CuSnBi (P63mc)

This crystal was derived from AuInBi (P63mc) by replacing Au by Cu, then replacing In by Sn.

How was it computed?
The geometry is from r2SCAN (our DFT code, 500 eV cutoff) under symmetry constraints. Values from the hybrid HSE06 (our DFT code), PBEsol (our DFT code) and the machine-learned potential PET-OMAD-S follow a separate relaxation.

Computing times, on virtual CPUs of a shared AMD EPYC server
Method | k-points | One run
r2SCAN (our DFT code) | 11×11×5 | 59 s on 1 CPU
PBEsol (our DFT code) | 11×11×5 | 43 s on 1 CPU
MS2 (VASP) | 11×11×5 | not given
HISS (our DFT code) | 9×9×4 | 52 s on 8 CPUs
HSE06 (our DFT code) | 9×9×4 | 48 s on 8 CPUs
PET-OMAD-S | n/a | under 1 s on 1 CPU
One run is the wall time to compute the 6-atom cell from scratch, at fixed geometry with those k-points, plus any analysis of its bands, orbitals and charges, which differs between methods.

HSE06 tends to make a metal's bands too wide and its moments too large, so a GGA is often nearer to measurement. The density of states is a broadened average over interpolated bands, and can be 20% or more from the value at the Fermi level itself.

Where are the atoms?
The crystal is hexagonal (P63mc). Its primitive cell in extended XYZ format, in Å:
6
Lattice="4.3412 0 0 -2.1706 3.7596 0 0 0 9.1128" pbc="T T T"
Sn 0 0 0.941
Sn 0 0 5.497
Cu 0 2.506 0.064
Cu 2.171 1.253 4.62
Bi 0 2.506 3.325
Bi 2.171 1.253 7.881

What does the calculation predict?
Property | r2SCAN | HSE06 | PBEsol | PET-OMAD-S
Formation energy (eV/atom) | 0.158 | 0.113 | 0.081 | 0.082
Volume per atom (Å³) | 24.79 | 25.00 | 23.90 | 23.87
Bulk modulus (GPa) | n/a | 42 | 58 | 55
Density of states at E_F (states/eV per atom) | 0.38 | 0.38 | 0.41 | n/a
Highest phonon at Γ (cm⁻¹) | 171 | 163 | 173 | 163

It has no band gap in r2SCAN. It has none in HISS or HSE06 either.

What is known of its stability?
At 0 K, r2SCAN finds no imaginary vibration at the zone centre, though PET-OMAD-S finds a vibration that is very soft or unstable. In r2SCAN it is unstable against its elements.